Computed properties of Y2Au3Si (Pmm2)

This crystal was modelled from Y2Au3Ge (Pmm2) by replacing Ge by Si.

Method
Structure relaxed by r2SCAN in the program VASP. Also run on that structure: the hybrid HSE06 (VASP). Relaxed separately: PBEsol (VASP) and the machine-learned potential MACE-MPA-0.

Computing times, on virtual CPUs of a shared Intel Xeon server
Method | k-points | One run
r2SCAN (VASP) | 11×9×5 | not given
r2SCAN (GPAW) | 11×9×5 | 4.4 min on 8 CPUs
PBEsol (VASP) | 11×9×5 | not given
MS-PBEl (VASP) | 11×9×5 | not given
TPSS (VASP) | 11×9×5 | not given
HSE06 (VASP) | 10×8×4 | not given
MACE-MPA-0 | n/a | under 1 s on 1 CPU
One run is the wall time to compute the 6-atom cell from scratch, at fixed geometry with those k-points, plus any analysis of its bands, orbitals and charges, which differs between methods. HSE06 (VASP) takes its exact exchange from every second k-point along each axis.

A machine-learned potential finds that this structure, once disturbed, distorts and gains at least 9 meV per atom. HSE06 tends to make a metal's bands too wide and its moments too large, so a GGA is often nearer to measurement. The density of states is a broadened average over interpolated bands, and can be 20% or more from the value at the Fermi level itself. The k-mesh alone can make changes of about 3% in the density of states, so its trend here is hardly resolved.

Structure
The crystal is orthorhombic, Pmm2 (No. 25), with a = 3.588 Å, b = 4.382 Å, c = 7.993 Å. Its sites are Si 1d (1/2, 1/2, 0.821); Y 1a (0, 0, 0.995), 1b (0, 1/2, 0.492); Au 1c (1/2, 0, 0.335), 1c (1/2, 0, 0.677), 1d (1/2, 1/2, 0.133).

Properties
Property | Method and value
Formation energy (eV/atom) | r2SCAN gives −0.890, PBEsol gives −0.849, MACE-MPA-0 gives −0.790
Volume per atom (Å³) | r2SCAN gives 20.95, PBEsol gives 20.27, MACE-MPA-0 gives 21.33
Bulk modulus (GPa) | MACE-MPA-0 gives 94
Density of states at E_F (states/eV per atom) | r2SCAN gives 0.41, HSE06 gives 0.32, PBEsol gives 0.46

It has no band gap in r2SCAN, and the states at the Fermi level are mainly Y d and Au p. It has none in HSE06 either.

Stability
At 0 K, MACE-MPA-0 finds it unstable, with imaginary vibration in a supercell of 24 atoms (down to 86i cm⁻¹).